V5MoMn4 (P4/mmm)

The starting structure is a calculated one from the Alexandria database (agm003649068).

The geometry is from r2SCAN (our DFT code, 500 eV cutoff) under symmetry constraints. Single-point runs followed with the hybrid HSE06 (our DFT code). Values from PBEsol (our DFT code) and the machine-learned potential PET-OMat-S follow a separate relaxation.

Computing times, on virtual CPUs of a shared AMD EPYC server
Method | k-points | One run
r2SCAN (our DFT code) | 10×10×2 | 50 s on 1 CPU
r2SCAN (VASP) | 10×10×2 | not given
PBEsol (our DFT code) | 10×10×2 | 28 s on 1 CPU
r2SCAN+rVV10 (our DFT code) | 10×10×2 | 37 s on 1 CPU
HSE06 (our DFT code) | 10×10×2 | 61 s on 4 CPUs
HISS (our DFT code) | 10×10×2 | 63 s on 4 CPUs
PET-OMat-S | n/a | under 1 s on 1 CPU
One run is the wall time to compute the 10-atom cell from scratch, at fixed geometry with those k-points, plus any analysis of its bands, orbitals and charges, which differs between methods.

The properties listed below are for a state with no moment on Mn. The formation energy's elemental references include antiferromagnetic fcc Mn. HSE06 tends to make a metal's bands too wide and its moments too large, so a GGA is often nearer to measurement. The density of states is a broadened average over interpolated bands, and can be 20% or more from the value at the Fermi level itself.

The crystal is tetragonal (P4/mmm). Its primitive cell in POSCAR format:
V5MoMn4
1.0
2.8923 0 0
0 2.8923 0
0 0 14.5783
V Mn Mo
5 4 1
Direct
0 0 0
0 0 0.1943
0 0 0.8057
0 0 0.3893
0 0 0.6107
0.5 0.5 0.0973
0.5 0.5 0.9027
0.5 0.5 0.2922
0.5 0.5 0.7078
0.5 0.5 0.5

Property | r2SCAN | HSE06 | PBEsol | PET-OMat-S
Formation energy (eV/atom) | −0.112 | n/a | −0.250 | −0.243
Volume per atom (Å³) | 12.20 | n/a | 11.97 | 12.42
Bulk modulus (GPa) | n/a | n/a | 258 | 217
Density of states at E_F (states/eV per atom) | 0.54 | 0.39 | 0.60 | n/a
Shear modulus (GPa) | n/a | n/a | 98 | 96
Debye temperature from elasticity (K) | n/a | n/a | 514 | 510
Highest phonon at Γ (cm⁻¹) | n/a | n/a | 376 | 361

It has no band gap in r2SCAN, and the states at the Fermi level are mainly Mn d and V d. It has none in HSE06 or HISS either.

At 0 K, PBEsol finds no imaginary vibration at the zone centre.